Relaxed structures: CaIn2CdCl6

In CaIn2CdCl6, every Ca atom was replaced by Mg or Sr. Each began in the structure of CaIn2CdCl6, and the atoms and the lattice relaxed within its symmetry.

CaIn2CdCl6 (R3), relaxed in PBEsol (VASP):
{"group": "R3", "cell": {"a": 7.351, "c": 17.855}, "sites": [["Ca", "3a", 0, 0, 0.0021], ["Cd", "3a", 0, 0, 0.5024], ["Cl", "9b", 0.0951, 0.3405, 0.575], ["Cl", "9b", 0.0993, 0.7455, 0.0767], ["In", "3a", 0, 0, 0.2787], ["In", "3a", 0, 0, 0.7764]]}

CaIn2CdCl6 (R3), relaxed in LDA (SIESTA):
{"group": "R3", "cell": {"a": 7.314, "c": 17.041}, "sites": [["Ca", "3a", 0, 0, 0.0066], ["Cd", "3a", 0, 0, 0.5067], ["Cl", "9b", 0.0915, 0.3433, 0.5774], ["Cl", "9b", 0.0958, 0.7379, 0.0771], ["In", "3a", 0, 0, 0.2705], ["In", "3a", 0, 0, 0.7673]]}

MgIn2CdCl6 (R3), relaxed in r2SCAN (VASP):
{"group": "R3", "cell": {"a": 7.192, "c": 17.36}, "sites": [["Cd", "3a", 0, 0, 0.5017], ["Cl", "9b", 0.0051, 0.5561, 0.7461], ["Cl", "9b", 0.1192, 0.3476, 0.5824], ["In", "3a", 0, 0, 0.262], ["In", "3a", 0, 0, 0.7639], ["Mg", "3a", 0, 0, 0.0014]]}

MgIn2CdCl6 (R3), relaxed in HSE06 (VASP):
{"group": "R3", "cell": {"a": 7.222, "c": 17.536}, "sites": [["Cd", "3a", 0, 0, 0.5016], ["Cl", "9b", 0.0042, 0.5508, 0.7452], ["Cl", "9b", 0.124, 0.3475, 0.582], ["In", "3a", 0, 0, 0.2646], ["In", "3a", 0, 0, 0.7656], ["Mg", "3a", 0, 0, 0.0013]]}

MgIn2CdCl6 (R3), relaxed in LDA (SIESTA):
{"group": "R3", "cell": {"a": 7.11, "c": 16.659}, "sites": [["Cd", "3a", 0, 0, 0.5029], ["Cl", "9b", 0.0064, 0.5704, 0.7493], ["Cl", "9b", 0.1058, 0.3477, 0.5831], ["In", "3a", 0, 0, 0.2536], ["In", "3a", 0, 0, 0.7584], ["Mg", "3a", 0, 0, 0.0025]]}

SrIn2CdCl6 (R3), relaxed in r2SCAN (VASP):
{"group": "R3", "cell": {"a": 7.596, "c": 18.363}, "sites": [["Cd", "3a", 0, 0, 0.5026], ["Cl", "9b", 0.0006, 0.422, 0.2393], ["Cl", "9b", 0.0977, 0.7298, 0.0767], ["In", "3a", 0, 0, 0.2821], ["In", "3a", 0, 0, 0.7782], ["Sr", "3a", 0, 0, 0.0034]]}

SrIn2CdCl6 (R3), relaxed in HSE06 (VASP):
{"group": "R3", "cell": {"a": 7.602, "c": 18.793}, "sites": [["Cd", "3a", 0, 0, 0.5016], ["Cl", "9b", 0.0005, 0.4246, 0.2382], ["Cl", "9b", 0.1005, 0.7356, 0.0771], ["In", "3a", 0, 0, 0.2849], ["In", "3a", 0, 0, 0.7807], ["Sr", "3a", 0, 0, 0.0017]]}

SrIn2CdCl6 (R3), relaxed in LDA (SIESTA) (doubtful: it relaxed to a cell whose proportions differ from the given one's by over 8%):
{"group": "R3", "cell": {"a": 7.521, "c": 16.844}, "sites": [["Cd", "3a", 0, 0, 0.5084], ["Cl", "9b", 0.0779, 0.3347, 0.5772], ["Cl", "9b", 0.0888, 0.7075, 0.0735], ["In", "3a", 0, 0, 0.2708], ["In", "3a", 0, 0, 0.7701], ["Sr", "3a", 0, 0, 0.013]]}

SrIn2CdCl6 (R3), held on the lattice of CaIn2CdCl6, relaxed in PBEsol (VASP):
{"group": "R3", "cell": {"a": 7.351, "c": 17.854}, "sites": [["Cd", "3a", 0, 0, 0.5036], ["Cl", "9b", 0.0782, 0.334, 0.5738], ["Cl", "9b", 0.0884, 0.7175, 0.0762], ["In", "3a", 0, 0, 0.2775], ["In", "3a", 0, 0, 0.778], ["Sr", "3a", 0, 0, 0.0055]]}

SrIn2CdCl6 (R3), held on the lattice of CaIn2CdCl6, relaxed in r2SCAN (VASP):
{"group": "R3", "cell": {"a": 7.436, "c": 18.029}, "sites": [["Cd", "3a", 0, 0, 0.5034], ["Cl", "9b", 0.0018, 0.4158, 0.2416], ["Cl", "9b", 0.0919, 0.724, 0.0776], ["In", "3a", 0, 0, 0.2757], ["In", "3a", 0, 0, 0.7735], ["Sr", "3a", 0, 0, 0.0046]]}

SrIn2CdCl6 (R3), held on the lattice of CaIn2CdCl6, relaxed in HSE06 (VASP):
{"group": "R3", "cell": {"a": 7.463, "c": 18.322}, "sites": [["Cd", "3a", 0, 0, 0.5025], ["Cl", "9b", 0.002, 0.4172, 0.2406], ["Cl", "9b", 0.0935, 0.7288, 0.0782], ["In", "3a", 0, 0, 0.2779], ["In", "3a", 0, 0, 0.7751], ["Sr", "3a", 0, 0, 0.003]]}

SrIn2CdCl6 (R3), held on the lattice of CaIn2CdCl6, relaxed in LDA (SIESTA):
{"group": "R3", "cell": {"a": 7.314, "c": 17.042}, "sites": [["Cd", "3a", 0, 0, 0.5089], ["Cl", "9b", 0.0813, 0.3391, 0.5769], ["Cl", "9b", 0.0889, 0.7045, 0.0729], ["In", "3a", 0, 0, 0.2682], ["In", "3a", 0, 0, 0.7731], ["Sr", "3a", 0, 0, 0.015]]}
